Relaxed structures from a DFT study of Ge on Zn's site in ZnTe (F-43m)

They can include metastable forms and reference structures, such as a clean host or a free molecule. Learned potentials proposed many of the starting structures, and made any amorphous part.

A periodic cell (GeTe64Zn63), relaxed in r2SCAN+rVV10:
128
Lattice="-12.1628 0 12.1628 0 12.1628 12.1628 -12.1628 12.1628 0" pbc="T T T"
Zn -3.062 3.058 0.025
Zn -6.064 6.061 0.01
Zn -0.026 3.037 3.046
Zn -6.095 3.055 3.05
Zn -9.131 6.101 3.033
Zn -3.041 6.086 3.047
Zn -9.128 12.146 3.036
Zn -3.139 0.029 3.144
Zn -12.182 9.077 3.103
Te -4.562 4.565 4.566
Te -7.601 7.604 4.561
Te -10.651 10.637 4.564
Te -13.695 13.685 4.582
Zn -9.114 3.054 6.069
Zn -3.045 3.058 6.099
Zn -12.154 6.057 6.102
Zn -6.077 6.096 6.086
Zn -9.123 9.125 6.082
Zn -18.246 12.16 6.086
Zn -12.168 12.16 6.089
Zn -6.086 12.152 6.078
Zn -9.125 15.188 6.074
Zn -12.167 18.217 6.061
Te -7.597 4.565 7.601
Te -10.64 7.597 7.603
Te -4.553 7.607 7.609
Te -13.685 10.635 7.605
Te -7.602 10.637 7.607
Te -16.725 13.683 7.602
Te -10.646 13.679 7.605
Te -13.684 16.73 7.614
Zn -9.023 0.03 9.031
Zn -12.14 3.053 9.106
Zn -6.063 3.058 9.118
Zn -15.196 6.068 9.129
Zn -9.117 6.085 9.122
Zn -12.162 9.12 9.123
Zn -6.075 9.127 9.129
Zn -15.204 12.163 9.122
Zn -9.122 12.165 9.124
Zn -3.047 12.155 9.119
Zn -12.162 15.205 9.125
Zn -6.079 15.193 9.124
Zn -9.117 18.226 9.118
Zn -15.185 18.271 9.141
Te -10.641 4.562 10.642
Te -13.682 7.597 10.643
Te -7.599 7.597 10.644
Te -16.721 10.636 10.641
Te -10.641 10.639 10.643
Te -19.743 13.686 10.632
Te -13.682 13.679 10.644
Te -7.601 13.679 10.649
Te -16.712 16.731 10.642
Te -10.647 16.723 10.65
Te -4.556 10.639 10.657
Te -13.669 19.798 10.66
Zn -9.119 3.036 12.139
Zn -21.229 9.082 12.147
Zn -12.161 6.086 12.163
Zn -15.202 9.12 12.163
Zn -9.121 9.12 12.164
Zn -18.236 12.161 12.159
Zn -12.161 12.162 12.164
Zn -6.083 12.162 12.172
Zn -15.201 15.205 12.164
Zn -9.123 15.206 12.164
Zn -18.268 18.213 12.159
Zn -12.159 18.259 12.168
Zn -15.26 21.242 12.195
Ge -12.194 24.14 12.15
Te -13.684 4.564 13.685
Te -16.722 7.598 13.686
Te -10.642 7.597 13.685
Te -19.762 10.638 13.676
Te -13.682 10.639 13.685
Te -7.603 10.637 13.686
Te -22.786 13.715 13.704
Te -16.721 13.679 13.681
Te -10.641 13.68 13.685
Te -4.574 13.687 13.7
Te -19.777 16.697 13.68
Te -13.677 16.723 13.68
Te -7.608 16.728 13.688
Te -16.765 19.707 13.695
Te -10.647 19.791 13.681
Te -13.898 22.667 13.908
Zn -9.132 6.061 15.195
Zn -18.244 9.126 15.204
Zn -12.162 9.121 15.205
Zn -15.201 12.165 15.204
Zn -9.12 12.162 15.206
Zn -18.253 15.187 15.202
Zn -12.162 15.206 15.204
Zn -15.21 18.221 15.212
Zn -18.259 21.266 15.204
Te -13.681 7.598 16.727
Te -16.719 10.638 16.724
Te -10.64 10.637 16.725
Te -19.77 13.661 16.72
Te -13.677 13.679 16.726
Te -7.599 13.682 16.728
Te -22.81 16.698 16.714
Te -16.731 16.696 16.728
Te -10.638 16.727 16.719
Te -19.774 19.733 16.718
Te -13.692 19.709 16.765
Te -16.768 22.769 16.768
Zn -12.153 12.164 18.244
Zn -15.203 15.191 18.249
Zn -18.246 18.226 18.245
Zn -21.287 21.266 18.233
Zn -15.196 9.128 18.251
Zn -15.203 21.267 18.256
Te -22.798 19.714 19.73
Te -19.725 22.77 19.726
Te -13.671 10.641 19.771
Te -16.731 13.666 19.76
Te -10.627 13.687 19.754
Te -19.765 16.699 19.76
Te -13.682 16.71 19.767
Te -16.719 19.736 19.771
Zn -24.297 21.253 21.239
Zn -18.233 21.267 21.288
Te -22.592 22.681 22.607
Te -13.734 13.755 22.76
Te -16.725 16.714 22.808
Te -19.729 19.714 22.8

A periodic cell (GeTe64Zn63, charge -2), relaxed in r2SCAN+rVV10:
128
Lattice="-12.1628 0 12.1628 0 12.1628 12.1628 -12.1628 12.1628 0" pbc="T T T"
Zn -10.019 9.977 0.85
Te -10.655 10.631 4.528
Te -4.564 4.565 4.562
Te -7.6 7.598 4.561
Te -13.688 13.682 4.56
Zn -3.042 3.047 6.083
Zn -6.076 6.093 6.088
Zn -9.14 9.135 6.059
Zn -12.156 12.145 6.061
Zn -6.063 12.148 6.089
Zn -9.127 15.219 6.091
Te -7.601 4.561 7.601
Te -10.645 7.6 7.596
Te -4.552 7.611 7.607
Te -13.692 10.639 7.596
Te -7.604 10.633 7.598
Te -16.725 13.681 7.595
Te -10.651 13.678 7.595
Te -13.683 16.726 7.597
Zn -6.082 3.041 9.125
Zn -9.133 6.078 9.121
Zn -12.177 9.117 9.118
Zn -6.069 9.137 9.133
Zn -15.216 12.159 9.123
Zn -9.121 12.17 9.116
Zn -12.154 15.217 9.124
Zn -15.172 18.279 9.132
Te -10.668 4.562 10.623
Te -13.705 7.6 10.634
Te -7.601 7.598 10.638
Te -16.747 10.623 10.615
Te -10.646 10.64 10.638
Te -4.551 10.657 10.644
Te -19.789 13.678 10.609
Te -13.683 13.686 10.639
Te -7.604 13.683 10.642
Te -16.709 16.726 10.625
Te -10.632 16.738 10.629
Te -13.657 19.814 10.63
Zn -9.151 3.037 12.14
Zn -18.273 12.149 12.125
Zn -12.163 18.259 12.14
Zn -12.179 6.081 12.153
Zn -15.236 9.125 12.166
Zn -9.124 9.122 12.161
Zn -3.066 9.117 12.182
Zn -12.17 12.169 12.164
Zn -6.071 12.174 12.168
Zn -15.212 15.204 12.171
Zn -9.124 15.227 12.163
Zn -18.254 18.217 12.153
Ge -11.7 23.7 12.269
Te -13.713 4.568 13.673
Te -16.732 7.569 13.663
Te -10.649 7.598 13.679
Te -19.717 10.648 13.716
Te -13.687 10.638 13.681
Te -7.602 10.642 13.682
Te -22.769 13.716 13.714
Te -16.741 13.669 13.664
Te -10.637 13.681 13.681
Te -4.564 13.708 13.682
Te -19.772 16.702 13.663
Te -13.687 16.725 13.673
Te -7.581 16.725 13.67
Te -16.745 19.725 13.673
Te -10.68 19.689 13.751
Te -13.818 22.688 13.848
Zn -12.191 3.03 15.157
Zn -15.21 6.099 15.199
Zn -9.123 6.064 15.183
Zn -18.227 9.097 15.19
Zn -12.165 9.125 15.212
Zn -6.09 9.099 15.191
Zn -21.239 12.202 15.209
Zn -15.215 12.167 15.198
Zn -9.122 12.165 15.214
Zn -3.088 12.181 15.222
Zn -18.263 15.179 15.197
Zn -12.167 15.21 15.198
Zn -6.095 15.211 15.199
Zn -15.211 18.23 15.207
Zn -9.101 18.216 15.206
Zn -12.231 21.182 15.266
Te -13.685 7.601 16.729
Te -16.72 10.627 16.721
Te -10.641 10.638 16.733
Te -13.688 13.682 16.716
Te -7.6 13.684 16.73
Te -22.808 16.683 16.68
Te -16.742 16.703 16.711
Te -10.637 16.712 16.725
Te -19.772 19.744 16.708
Te -16.731 22.78 16.715
Te -19.746 13.692 16.774
Te -13.735 19.697 16.809
Zn -15.221 15.197 18.24
Zn -24.306 18.196 18.192
Zn -18.255 18.226 18.24
Zn -18.216 24.305 18.21
Zn -15.185 9.147 18.258
Zn -12.162 12.171 18.254
Zn -9.133 15.201 18.25
Zn -12.162 18.207 18.268
Zn -21.283 21.265 18.263
Zn -15.245 21.268 18.274
Te -22.803 19.672 19.702
Te -19.704 22.798 19.701
Te -13.706 10.681 19.78
Te -16.719 13.665 19.767
Te -10.689 13.735 19.762
Te -19.78 16.733 19.776
Te -13.705 16.713 19.764
Te -16.775 19.761 19.78
Zn -12.128 9.137 21.182
Zn -9.121 12.194 21.153
Zn -18.249 15.199 21.257
Zn -12.282 15.179 21.343
Zn -15.235 18.242 21.264
Zn -21.195 18.329 21.347
Zn -18.352 21.202 21.344
Zn -15.155 12.267 21.363
Te -22.306 22.377 22.377
Te -16.737 16.712 22.777
Te -13.651 13.675 22.912
Te -19.833 19.827 22.955
Zn -18.264 18.249 24.213
Zn -15.205 15.206 24.258

A periodic cell (GeTe64Zn63, charge -1, atomic moments summing to 0.5 μB), relaxed in r2SCAN+rVV10:
128
Lattice="-12.1628 0 12.1628 0 12.1628 12.1628 -12.1628 12.1628 0" pbc="T T T"
Zn -3.087 3.126 0.079
Zn -6.093 3.051 3.041
Zn -9.133 6.102 3.03
Zn -3.104 0.039 3.127
Zn -12.161 9.112 3.076
Te -4.562 4.562 4.562
Te -7.603 7.604 4.56
Te -10.633 10.652 4.551
Te -13.672 13.705 4.562
Zn -12.161 18.185 6.032
Zn -3.039 3.042 6.082
Zn -9.123 3.05 6.072
Zn -6.079 6.088 6.084
Zn -9.133 9.13 6.072
Zn -12.17 12.16 6.063
Te -7.601 4.562 7.601
Te -10.643 7.596 7.599
Te -4.56 7.607 7.603
Te -13.681 10.639 7.599
Te -7.604 10.639 7.596
Te -16.727 13.679 7.599
Te -10.643 13.678 7.596
Te -13.689 16.725 7.606
Zn -9.036 0.035 9.06
Zn -6.081 3.042 9.125
Zn -12.085 3.124 9.078
Zn -15.198 6.071 9.128
Zn -9.12 6.083 9.128
Zn -3.03 6.105 9.134
Zn -18.237 9.113 9.122
Zn -12.164 9.117 9.119
Zn -6.099 9.123 9.126
Zn -15.207 12.16 9.117
Zn -9.123 12.165 9.118
Zn -12.159 15.204 9.115
Zn -2.894 12.059 9.274
Te -13.68 7.593 10.645
Te -7.602 7.594 10.646
Te -16.726 10.639 10.643
Te -10.641 10.636 10.642
Te -13.684 13.681 10.641
Te -7.601 13.683 10.638
Te -16.72 16.724 10.638
Te -10.644 16.724 10.642
Te -13.679 19.799 10.646
Te -10.6 4.565 10.668
Te -4.592 10.608 10.679
Te -19.763 13.704 10.652
Ge -0.837 11.424 11.329
Zn -12.179 18.258 12.147
Zn -12.167 6.062 12.16
Zn -21.247 9.11 12.164
Zn -15.206 9.117 12.161
Zn -9.125 9.114 12.169
Zn -18.261 12.16 12.154
Zn -12.164 12.162 12.162
Zn -6.1 12.157 12.164
Zn -15.21 15.203 12.166
Zn -9.121 15.207 12.159
Zn -18.294 18.184 12.165
Zn -15.253 21.249 12.23
Zn -21.382 15.093 12.256
Te -22.984 13.491 13.503
Te -13.658 4.565 13.728
Te -16.726 7.596 13.683
Te -10.641 7.588 13.685
Te -13.684 10.636 13.684
Te -7.602 10.632 13.692
Te -19.772 10.651 13.692
Te -16.729 13.678 13.682
Te -10.641 13.682 13.684
Te -4.578 13.684 13.693
Te -19.803 16.665 13.68
Te -13.684 16.724 13.681
Te -7.608 16.73 13.683
Te -16.778 19.683 13.697
Te -10.653 19.781 13.672
Te -13.842 22.718 13.871
Zn -21.375 12.249 15.11
Zn -24.231 15.093 15.106
Zn -15.197 6.084 15.207
Zn -18.251 9.13 15.194
Zn -12.158 9.114 15.202
Zn -15.207 12.165 15.203
Zn -9.12 12.157 15.208
Zn -18.256 15.193 15.218
Zn -12.167 15.206 15.204
Zn -21.286 18.212 15.203
Zn -15.217 18.22 15.222
Zn -18.248 21.255 15.202
Te -13.681 7.594 16.725
Te -16.728 10.639 16.723
Te -10.635 10.632 16.725
Te -19.781 13.653 16.705
Te -13.688 13.683 16.726
Te -7.603 13.683 16.723
Te -22.808 16.665 16.686
Te -16.719 16.685 16.746
Te -10.642 16.729 16.718
Te -19.764 19.733 16.724
Te -13.691 19.743 16.735
Te -16.753 22.782 16.747
Zn -15.199 9.126 18.232
Zn -18.241 12.178 18.248
Zn -12.163 12.157 18.228
Zn -6.086 12.152 18.24
Zn -21.269 15.191 18.229
Zn -18.241 18.222 18.247
Zn -12.174 18.245 18.243
Zn -21.286 21.255 18.241
Zn -15.203 21.276 18.25
Zn -15.226 15.156 18.293
Te -13.647 10.611 19.739
Te -13.683 16.731 19.747
Te -22.791 19.684 19.711
Te -19.74 22.781 19.736
Te -16.676 13.584 19.813
Te -10.633 13.682 19.75
Te -19.741 16.684 19.768
Te -16.72 19.749 19.767
Zn -24.257 21.249 21.238
Zn -18.196 15.155 21.263
Zn -21.265 18.219 21.271
Te -13.766 13.964 22.727
Te -22.616 22.717 22.651
Te -16.742 16.732 22.805
Te -19.752 19.742 22.795
Zn -18.245 18.245 24.314

A periodic cell (GeTe64Zn63, charge +1, atomic moments summing to 0.7 μB), relaxed in r2SCAN+rVV10:
128
Lattice="-12.1628 0 12.1628 0 12.1628 12.1628 -12.1628 12.1628 0" pbc="T T T"
Zn -3.081 3.082 0.043
Zn -6.081 6.083 0.004
Zn -9.081 9.085 0.032
Zn -6.093 3.052 3.05
Zn -9.115 6.077 3.048
Zn -6.074 9.117 3.049
Zn -3.089 0.04 3.09
Zn -0.043 3.082 3.082
Zn -3.05 6.095 3.051
Zn -12.13 9.085 3.081
Zn -9.089 12.131 3.075
Te -4.56 4.559 4.561
Te -7.601 7.6 4.562
Te -10.643 10.642 4.571
Te -13.686 13.683 4.577
Zn -6.081 0.007 6.081
Zn -9.113 3.052 6.07
Zn -3.049 3.053 6.094
Zn -12.158 6.083 6.082
Zn -6.081 6.083 6.082
Zn -0.003 6.083 6.081
Zn -15.203 9.126 6.092
Zn -9.114 9.117 6.088
Zn -3.047 9.118 6.077
Zn -12.162 12.165 6.102
Zn -6.081 12.16 6.081
Zn -9.126 15.203 6.093
Te -7.602 4.559 7.603
Te -10.646 7.602 7.602
Te -4.56 7.601 7.602
Te -13.683 10.642 7.606
Te -7.601 10.644 7.603
Te -16.723 13.677 7.602
Te -10.643 13.681 7.608
Te -13.678 16.724 7.604
Zn -9.072 0.04 9.073
Zn -12.119 3.083 9.08
Zn -6.069 3.053 9.114
Zn -15.2 6.094 9.125
Zn -9.111 6.095 9.113
Zn -3.046 6.078 9.116
Zn -18.233 9.126 9.123
Zn -12.161 9.128 9.125
Zn -6.086 9.117 9.116
Zn -0.029 9.085 9.083
Zn -3.073 12.132 9.089
Zn -15.201 12.166 9.125
Zn -9.126 12.162 9.126
Zn -12.165 15.203 9.126
Zn -6.094 15.203 9.125
Zn -9.123 18.233 9.123
Te -10.639 4.573 10.64
Te -13.682 7.605 10.644
Te -7.6 7.602 10.647
Te -16.721 10.642 10.643
Te -10.644 10.642 10.645
Te -4.568 10.643 10.645
Te -19.749 13.683 10.639
Te -13.682 13.68 10.644
Te -7.607 13.68 10.644
Te -16.721 16.724 10.648
Te -10.643 16.718 10.644
Te -13.681 19.758 10.644
Zn -9.081 3.082 12.121
Zn -3.08 9.085 12.133
Zn -12.162 6.103 12.163
Zn -6.082 6.083 12.161
Zn -15.201 9.128 12.164
Zn -9.125 9.127 12.162
Zn -18.224 12.166 12.164
Zn -12.163 12.166 12.163
Zn -6.101 12.165 12.163
Zn -15.2 15.203 12.161
Zn -9.126 15.202 12.165
Zn -12.162 18.23 12.163
Ge -12.161 24.317 12.163
Te -13.686 4.574 13.687
Te -16.724 7.602 13.679
Te -10.643 7.605 13.682
Te -19.755 10.642 13.683
Te -13.681 10.642 13.682
Te -7.605 10.641 13.683
Te -22.749 13.748 13.741
Te -16.718 13.681 13.683
Te -10.643 13.68 13.683
Te -4.575 13.683 13.687
Te -19.763 16.724 13.695
Te -13.682 16.718 13.682
Te -7.603 16.723 13.678
Te -16.73 19.756 13.697
Te -10.642 19.757 13.683
Te -13.762 22.738 13.761
Zn -9.125 6.094 15.2
Zn -12.164 9.127 15.201
Zn -6.093 9.125 15.202
Zn -15.2 12.162 15.2
Zn -9.124 12.166 15.201
Zn -18.232 15.203 15.2
Zn -12.161 15.202 15.2
Zn -15.202 18.233 15.202
Te -13.678 7.602 16.725
Te -16.722 10.644 16.724
Te -10.642 10.641 16.72
Te -19.761 13.696 16.728
Te -13.682 13.681 16.718
Te -7.601 13.677 16.724
Te -22.793 16.724 16.726
Te -16.726 16.723 16.726
Te -10.647 16.723 16.722
Te -19.764 19.76 16.724
Te -13.695 19.757 16.73
Te -16.732 22.793 16.732
Zn -9.123 9.125 18.232
Zn -12.162 12.165 18.224
Zn -15.2 15.203 18.232
Zn -18.244 18.247 18.244
Te -10.639 13.682 19.75
Te -13.68 10.643 19.758
Te -16.728 13.697 19.76
Te -19.762 16.723 19.762
Te -13.694 16.725 19.762
Te -22.792 19.756 19.758
Te -16.724 19.761 19.764
Te -19.756 22.791 19.755
Te -13.739 13.748 22.748
Te -22.726 22.737 22.726
Te -16.725 16.724 22.795
Te -19.758 19.756 22.793

A periodic cell (GeTe64Zn63, charge -2), relaxed in r2SCAN+rVV10:
128
Lattice="-12.1628 0 12.1628 0 12.1628 12.1628 -12.1628 12.1628 0" pbc="T T T"
Ge -0.567 0.05 0.542
Zn -2.172 0.81 2.17
Zn -6.105 3.046 3.057
Te -10.661 10.606 4.519
Te -4.561 4.565 4.562
Te -7.601 7.6 4.557
Te -13.67 13.725 4.613
Zn -6.078 6.087 6.082
Zn -9.138 9.128 6.064
Zn -12.167 12.135 6.051
Zn -6.091 12.153 6.079
Zn -15.218 15.207 6.102
Te -7.596 4.557 7.599
Te -10.641 7.593 7.601
Te -4.556 7.601 7.605
Te -13.695 10.618 7.573
Te -7.603 10.626 7.604
Te -16.739 13.67 7.593
Te -10.645 13.664 7.586
Te -13.685 16.725 7.605
Zn -9.12 6.081 9.121
Zn -12.173 9.126 9.106
Zn -6.064 9.132 9.142
Zn -15.195 12.162 9.087
Zn -9.119 12.169 9.117
Zn -18.233 15.19 9.115
Zn -12.156 15.198 9.109
Zn -15.184 18.254 9.13
Te -10.634 4.545 10.633
Te -13.675 7.588 10.636
Te -7.601 7.592 10.641
Te -16.712 10.629 10.62
Te -10.64 10.635 10.64
Te -19.754 13.651 10.603
Te -13.684 13.678 10.635
Te -7.59 13.667 10.643
Te -16.723 16.72 10.634
Te -10.633 16.711 10.633
Te -13.634 19.762 10.604
Te -4.522 10.612 10.662
Zn -15.202 9.117 12.147
Zn -18.243 12.153 12.143
Zn -21.27 15.156 12.124
Zn -12.169 6.054 12.167
Zn -9.107 9.126 12.172
Zn -6.057 12.141 12.167
Zn -12.156 12.167 12.155
Zn -15.199 15.211 12.159
Zn -9.112 15.199 12.156
Zn -18.29 18.183 12.171
Zn -12.154 18.246 12.156
Zn -15.206 21.147 12.162
Te -10.601 19.763 13.632
Te -13.682 4.524 13.676
Te -16.718 7.597 13.682
Te -10.638 7.589 13.675
Te -19.765 10.625 13.658
Te -13.678 10.635 13.678
Te -7.577 10.62 13.695
Te -16.721 13.674 13.673
Te -10.634 13.677 13.685
Te -4.615 13.729 13.671
Te -22.741 13.754 13.73
Te -19.79 16.671 13.676
Te -13.681 16.726 13.682
Te -7.605 16.726 13.684
Te -16.809 19.675 13.681
Te -14.171 22.334 14.162
Zn -15.184 6.061 15.184
Zn -18.25 9.125 15.189
Zn -12.149 9.118 15.202
Zn -21.288 12.152 15.18
Zn -15.2 12.165 15.2
Zn -9.091 12.162 15.199
Zn -18.256 15.18 15.204
Zn -12.16 15.21 15.198
Zn -21.256 18.246 15.197
Zn -15.213 18.257 15.21
Zn -9.129 18.254 15.185
Zn -12.165 21.15 15.197
Zn -24.278 15.217 15.259
Zn -18.145 21.336 15.281
Te -16.648 22.948 16.642
Te -13.683 7.598 16.719
Te -16.721 10.636 16.721
Te -10.63 10.635 16.718
Te -19.773 13.658 16.729
Te -13.674 13.676 16.723
Te -7.594 13.67 16.741
Te -16.726 16.689 16.719
Te -10.633 16.72 16.722
Te -22.777 16.772 16.749
Te -19.733 19.758 16.704
Te -13.681 19.678 16.802
Zn -15.285 21.336 18.137
Zn -21.288 15.203 18.238
Zn -15.21 15.186 18.249
Zn -9.116 15.19 18.236
Zn -18.237 18.233 18.231
Zn -21.265 21.251 18.225
Zn -18.214 24.229 18.215
Zn -15.19 9.127 18.252
Zn -12.148 12.161 18.253
Zn -12.169 18.19 18.281
Zn -24.321 18.258 18.259
Te -16.706 19.759 19.726
Te -19.736 22.754 19.733
Te -13.661 10.629 19.77
Te -16.737 13.66 19.762
Te -10.6 13.654 19.763
Te -19.763 16.713 19.756
Te -13.681 16.681 19.781
Te -22.8 19.764 19.763
Zn -15.191 12.159 21.282
Zn -18.245 15.203 21.28
Zn -12.129 15.169 21.261
Zn -21.279 18.245 21.272
Zn -15.199 18.252 21.25
Zn -18.228 21.25 21.258
Zn -24.217 21.347 21.322
Zn -21.255 24.208 21.263
Te -13.749 13.772 22.728
Te -16.76 16.781 22.767
Te -19.765 19.762 22.795
Te -22.817 22.907 22.816
Zn -21.318 21.347 24.211
Zn -15.278 15.232 24.271
Zn -18.265 18.263 24.32

A periodic cell (GeTe27Zn26, charge -2), relaxed in r2SCAN+rVV10:
54
Lattice="9.1221 0 -9.1221 0 9.1221 -9.1221 9.1221 9.1221 0" pbc="T T T"
Te 13.708 13.706 -16.726
Te 10.931 10.877 -16.453
Te 16.549 16.672 -16.457
Zn 9.053 6.061 -15.065
Zn 15.082 12.098 -15.11
Te 13.574 10.447 -13.804
Te 7.608 10.731 -13.674
Te 10.647 13.699 -13.667
Te 13.692 16.732 -13.688
Te 10.605 7.575 -13.579
Te 16.674 13.588 -13.637
Zn 12.268 12.098 -12.292
Zn 6.093 6.075 -12.158
Zn 9.12 9.195 -12.151
Zn 9.058 3.024 -12.072
Zn 12.203 6.149 -12.103
Zn 15.229 9.389 -12.142
Te 10.936 16.663 -10.831
Te 10.638 4.606 -10.657
Te 7.6 7.639 -10.655
Te 13.738 13.589 -10.699
Te 13.733 7.686 -10.628
Te 4.584 10.728 -10.645
Te 10.659 10.708 -10.645
Te 7.644 13.804 -10.609
Te 16.854 10.583 -10.52
Zn 6.183 3.025 -9.2
Zn 3.196 6.061 -9.188
Zn 12.127 3.127 -9.124
Zn 9.131 6.131 -9.121
Zn 15.195 6.17 -9.062
Zn 6.105 9.192 -9.13
Zn 12.178 9.179 -9.12
Zn 9.145 12.234 -9.104
Ge 0.494 8.733 -8.654
Te 7.597 4.605 -7.616
Te 4.678 7.577 -7.637
Te 10.659 7.64 -7.597
Te 7.611 10.704 -7.589
Te 13.685 10.728 -7.605
Te 10.65 13.784 -7.603
Zn 2.13 8.046 -7
Zn 3.04 3.141 -6.093
Zn 9.132 3.121 -6.135
Zn 12.166 6.083 -6.083
Zn 9.138 9.178 -6.07
Zn 6.007 0.114 -6.008
Zn 6.16 6.151 -6.045
Te 10.655 10.726 -4.566
Te 4.588 4.631 -4.545
Te 7.63 7.689 -4.51
Zn 3.132 0.11 -3.128
Zn 9.194 6.166 -3.055
Zn 6.129 3.148 -3.003

A periodic cell (GeTe27Zn26, charge -2), relaxed in r2SCAN+rVV10:
54
Lattice="9.1221 0 -9.1221 0 9.1221 -9.1221 9.1221 9.1221 0" pbc="T T T"
Te 10.629 10.729 -16.787
Te 13.638 13.654 -16.754
Te 16.555 16.572 -16.566
Zn 15.175 12.169 -15.189
Zn 15.092 18.16 -15.113
Te 13.578 10.627 -13.756
Te 10.623 7.619 -13.726
Te 7.584 10.655 -13.742
Te 16.738 13.704 -13.741
Te 10.648 13.694 -13.635
Te 13.648 16.618 -13.589
Zn 12.186 6.159 -12.182
Zn 9.101 9.156 -12.194
Zn 12.254 12.267 -12.101
Zn 15.138 15.051 -12.078
Zn 9.217 15.296 -12.112
Zn 12.141 18.156 -12.125
Te 16.378 11.162 -11.056
Te 10.658 4.581 -10.722
Te 7.582 7.589 -10.691
Te 13.727 7.648 -10.66
Te 4.578 10.64 -10.694
Te 10.639 10.653 -10.668
Te 7.614 13.707 -10.662
Te 10.609 16.821 -10.567
Te 13.781 13.554 -10.453
Zn 12.179 15.205 -9.347
Zn 9.107 6.069 -9.174
Zn 15.168 6.054 -9.122
Zn 6.07 9.115 -9.139
Zn 12.154 9.129 -9.139
Zn 9.124 12.18 -9.125
Ge 17.565 9.564 -9.024
Zn 6.931 2.117 -8.199
Te 4.515 7.6 -7.654
Te 10.653 13.724 -7.656
Te 7.565 4.629 -7.606
Te 10.63 7.568 -7.636
Te 7.586 10.642 -7.615
Te 13.593 10.586 -7.513
Zn 2.975 9.15 -6.192
Zn 3.006 3.095 -6.101
Zn 9.152 3.139 -6.114
Zn 12.142 6.073 -6.074
Zn 6.061 6.157 -6.098
Zn 9.121 9.124 -6.106
Zn 9.127 15.179 -6.11
Te 4.558 4.589 -4.577
Te 7.62 7.604 -4.562
Te 10.702 10.596 -4.61
Zn 9.211 12.161 -3.197
Zn 6.107 3.066 -3.067
Zn 6.112 9.2 -3.121
Zn 3.043 3.046 -0.072

A periodic cell (GeTe27Zn26, charge -1, atomic moments summing to 0.5 μB), relaxed in r2SCAN+rVV10:
54
Lattice="9.1221 0 -9.1221 0 9.1221 -9.1221 9.1221 9.1221 0" pbc="T T T"
Te 10.75 10.553 -16.888
Te 13.727 13.662 -16.767
Te 16.675 16.639 -16.647
Zn 9.224 12.03 -15.308
Zn 12.172 15.139 -15.235
Zn 15.096 18.14 -15.096
Te 10.696 7.609 -13.716
Te 7.604 10.597 -13.684
Te 13.735 10.616 -13.723
Te 10.635 13.615 -13.738
Te 16.764 13.668 -13.726
Te 13.602 16.636 -13.619
Zn 9.151 9.103 -12.178
Zn 12.194 12.146 -12.225
Zn 6.132 12.155 -12.166
Zn 15.23 15.157 -12.18
Zn 9.268 15.237 -12.141
Zn 12.089 18.171 -12.085
Te 10.717 4.53 -10.705
Te 7.642 7.55 -10.672
Te 13.722 7.605 -10.685
Te 4.626 10.594 -10.703
Te 10.672 10.633 -10.669
Te 16.857 10.62 -10.742
Te 7.653 13.689 -10.678
Te 13.684 13.651 -10.671
Te 10.534 16.812 -10.537
Zn 15.255 12.111 -9.254
Zn 9.182 6.029 -9.175
Zn 3.141 12.131 -9.187
Zn 12.14 15.267 -9.241
Zn 6.121 9.095 -9.148
Zn 12.192 9.114 -9.144
Zn 9.151 12.176 -9.142
Ge 7.859 1.035 -7.922
Te 7.653 4.508 -7.658
Te 4.614 7.541 -7.644
Te 10.676 7.558 -7.641
Te 7.647 10.612 -7.634
Te 13.697 10.618 -7.61
Te 10.685 13.689 -7.647
Zn 3.102 9.121 -6.151
Zn 0.071 6.067 -6.086
Zn 6.145 6.051 -6.117
Zn 9.164 9.095 -6.102
Zn 6.126 12.152 -6.121
Zn 12.177 12.162 -6.126
Te 4.608 4.533 -4.598
Te 7.662 7.548 -4.587
Te 10.71 10.605 -4.619
Zn 3.095 6.079 -3.09
Zn 6.158 9.12 -3.075
Zn 9.201 12.156 -3.144
Zn 6.103 6.078 -0.055

A periodic cell (GeTe27Zn26, charge +2), relaxed in HSE06:
54
Lattice="9.1221 0 -9.1221 0 9.1221 -9.1221 9.1221 9.1221 0" pbc="T T T"
Te 10.65 10.641 -16.712
Te 13.697 13.695 -16.706
Te 16.74 16.728 -16.741
Te 10.643 7.599 -13.655
Te 7.609 10.632 -13.66
Te 13.686 10.663 -13.679
Te 10.66 13.695 -13.67
Te 16.709 13.693 -13.693
Te 13.684 16.715 -13.683
Zn 6.093 6.106 -12.15
Zn 9.123 9.125 -12.134
Zn 12.146 12.157 -12.139
Te 16.718 10.632 -10.65
Te 13.672 13.694 -10.656
Te 10.634 4.573 -10.634
Te 7.604 7.602 -10.637
Te 13.656 7.597 -10.644
Te 4.58 10.633 -10.631
Te 10.638 10.634 -10.637
Te 7.603 13.649 -10.64
Te 10.623 16.73 -10.628
Ge 9.125 0.021 -9.118
Zn 6.034 3.09 -9.055
Zn 9.122 6.111 -9.121
Zn 6.107 9.125 -9.119
Zn 12.138 9.123 -9.123
Zn 9.123 12.142 -9.12
Zn 3.072 6.052 -9.042
Te 7.608 4.574 -7.61
Te 4.585 7.6 -7.6
Te 10.638 7.601 -7.606
Te 7.605 10.634 -7.606
Te 13.662 10.631 -7.613
Te 10.639 13.651 -7.605
Zn 3.05 3.042 -6.074
Zn 6.07 6.062 -6.073
Zn 12.154 6.109 -6.091
Zn 9.12 9.123 -6.106
Zn 6.104 12.157 -6.099
Zn 6.046 0.074 -6.044
Zn 9.051 3.096 -6.025
Zn 0.08 6.051 -6.047
Zn 3.088 9.047 -6.031
Te 4.558 4.544 -4.562
Te 7.599 7.596 -4.59
Te 10.632 10.631 -4.584
Zn 3.079 0.076 -3.078
Zn 0.07 3.09 -3.09
Zn 9.042 6.051 -3.07
Zn 6.039 9.041 -3.084
Zn 6.071 3.043 -3.048
Zn 3.049 6.062 -3.048
Zn 3.093 3.095 -0.065
Zn 6.052 6.051 -0.079
